Relaxed structures: InCuO

In InCuO, every Cu atom was replaced by Ag or Au. Each began in the structure of InCuO, and the atoms and the lattice relaxed within its symmetry.

InCuO (Cmme), unstable to distortion according to a learned potential, relaxed in PBE (VASP):
{"group": "Cmme", "cell": {"a": 6.036, "b": 8.378, "c": 4.445}, "sites": [["Cu", "4f", 0.25, 0.25, 0.5], ["In", "4c", 0, 0, 0], ["O", "4g", 0, 0.25, 0.7355]]}

InAuO (Cmme), relaxed in PBE (VASP):
{"group": "Cmme", "cell": {"a": 6.42, "b": 8.471, "c": 4.765}, "sites": [["Au", "4f", 0.25, 0.25, 0.5], ["In", "4c", 0, 0, 0], ["O", "4g", 0, 0.25, 0.7623]]}
